Sr4AlTaO8 (C2/m)

The starting structure is that of Sr2VO4 (I4/mmm), with V replaced by equal parts of Al and Ta in one ordered arrangement.

The geometry is from PBE (our DFT code, 420 eV cutoff) under symmetry constraints. Values from the machine-learned potential SevenNet-0 and r2SCAN (our DFT code) follow a separate relaxation.

Computing times, on virtual CPUs of a shared Intel Xeon (Granite Rapids) server
Method | k-points | One run
PBE (our DFT code) | 7×7×3 | 42 s on 1 CPU
r2SCAN (our DFT code) | 7×7×3 | 75 s on 1 CPU
HSE06@PBE (GPAW) | 4×4×2 | not given
SevenNet-0 | n/a | under 1 s on 1 CPU
One run is the wall time to compute the 14-atom cell from scratch, at fixed geometry with those k-points, plus any analysis of its bands, orbitals and charges, which differs between methods.

The crystal is monoclinic (C2/m). Its primitive cell in extended XYZ format, in Å:
14
Lattice="6.6289 -1.9746 -0.0594 6.6289 1.9746 -0.0594 -2.2431 0 7.5055" pbc="T T T"
O 10.23 0 3.028
O 1.922 0 0.55
O 6.629 0 -0.059
O -0.526 0 1.865
O 9.093 0 6.836
O 0.785 0 4.359
O 5.507 0 3.693
O 11.54 0 5.521
Al 0 0 0
Sr 7.891 0 2.183
Sr 4.346 0 1.142
Sr 6.669 0 6.245
Sr 3.123 0 5.204
Ta -1.122 0 3.753

Ta has 6 O at 1.97 to 2.00 Å; Al has 6 O at 1.94 to 2.00 Å.

Formation energy (eV/atom): PBE gives −2.958, SevenNet-0 gives −3.007, r2SCAN gives −3.252
Bulk modulus (GPa): PBE gives 122, SevenNet-0 gives 120
Shear modulus (GPa): PBE gives 73, SevenNet-0 gives 68

At 0 K, PBE finds no imaginary vibration at the zone centre, though SevenNet-0 finds it unstable, with imaginary vibration in a supercell of 56 atoms (down to 31i cm⁻¹).